Relaxed structures: Cu2HgPbTe4

In Cu2HgPbTe4, a fraction x of the Cu atoms was replaced by Li. Every composition used one cell of 8 atoms with 2 of these sites, and the atoms and the lattice relaxed.

Cu2HgPbTe4 (I-42m), relaxed in SOGGA (VASP):
{"group": "I-42m", "cell": {"a": 6.204, "c": 12.422}, "sites": [["Cu", "4d", 0, 0.5, 0.25], ["Hg", "2a", 0, 0, 0], ["Pb", "2b", 0, 0, 0.5], ["Te", "8i", 0.2424, 0.2424, 0.1472]]}

Cu2HgPbTe4 (I-42m), relaxed in r2SCAN+SOC (our DFT code):
{"group": "I-42m", "cell": {"a": 6.285, "c": 12.576}, "sites": [["Cu", "4d", 0, 0.5, 0.25], ["Hg", "2a", 0, 0, 0], ["Pb", "2b", 0, 0, 0.5], ["Te", "8i", 0.2431, 0.2431, 0.1457]]}

LiCuHgPbTe4 (I-4), relaxed in PBEsol (our DFT code):
{"group": "I-4", "cell": {"a": 6.413, "c": 12.26}, "sites": [["Cu", "2c", 0, 0.5, 0.25], ["Hg", "2a", 0, 0, 0], ["Li", "2d", 0, 0.5, 0.75], ["Pb", "2b", 0, 0, 0.5], ["Te", "8g", 0.2332, 0.2561, 0.1428]]}

LiCuHgPbTe4 (I-4), relaxed in SOGGA (VASP):
{"group": "I-4", "cell": {"a": 6.389, "c": 12.18}, "sites": [["Cu", "2c", 0, 0.5, 0.25], ["Hg", "2a", 0, 0, 0], ["Li", "2d", 0, 0.5, 0.75], ["Pb", "2b", 0, 0, 0.5], ["Te", "8g", 0.2335, 0.2557, 0.1431]]}

LiCuHgPbTe4 (I-4), relaxed in r2SCAN+SOC (our DFT code):
{"group": "I-4", "cell": {"a": 6.452, "c": 12.459}, "sites": [["Cu", "2c", 0, 0.5, 0.25], ["Hg", "2a", 0, 0, 0], ["Li", "2d", 0, 0.5, 0.75], ["Pb", "2b", 0, 0, 0.5], ["Te", "8g", 0.2333, 0.2572, 0.1408]]}

LiCuHgPbTe4 (I-4), relaxed in HSE06 (our DFT code):
{"group": "I-4", "cell": {"a": 6.431, "c": 12.501}, "sites": [["Cu", "2c", 0, 0.5, 0.25], ["Hg", "2a", 0, 0, 0], ["Li", "2d", 0, 0.5, 0.75], ["Pb", "2b", 0, 0, 0.5], ["Te", "8g", 0.2393, 0.2577, 0.139]]}

Li2HgPbTe4 (I-42m), relaxed in PBEsol (our DFT code):
{"group": "I-42m", "cell": {"a": 6.445, "c": 12.546}, "sites": [["Hg", "2a", 0, 0, 0], ["Li", "4d", 0, 0.5, 0.25], ["Pb", "2b", 0, 0, 0.5], ["Te", "8i", 0.247, 0.247, 0.1365]]}

Li2HgPbTe4 (I-42m), relaxed in SOGGA (VASP):
{"group": "I-42m", "cell": {"a": 6.416, "c": 12.481}, "sites": [["Hg", "2a", 0, 0, 0], ["Li", "4d", 0, 0.5, 0.25], ["Pb", "2b", 0, 0, 0.5], ["Te", "8i", 0.2469, 0.2469, 0.1368]]}

Li2HgPbTe4 (I-42m), relaxed in r2SCAN+SOC (our DFT code):
{"group": "I-42m", "cell": {"a": 6.478, "c": 12.847}, "sites": [["Hg", "2a", 0, 0, 0], ["Li", "4d", 0, 0.5, 0.25], ["Pb", "2b", 0, 0, 0.5], ["Te", "8i", 0.2477, 0.2477, 0.1337]]}

Li2HgPbTe4 (I-42m), relaxed in HSE06 (our DFT code):
{"group": "I-42m", "cell": {"a": 6.457, "c": 12.863}, "sites": [["Hg", "2a", 0, 0, 0], ["Li", "4d", 0, 0.5, 0.25], ["Pb", "2b", 0, 0, 0.5], ["Te", "8i", 0.2497, 0.2497, 0.1332]]}
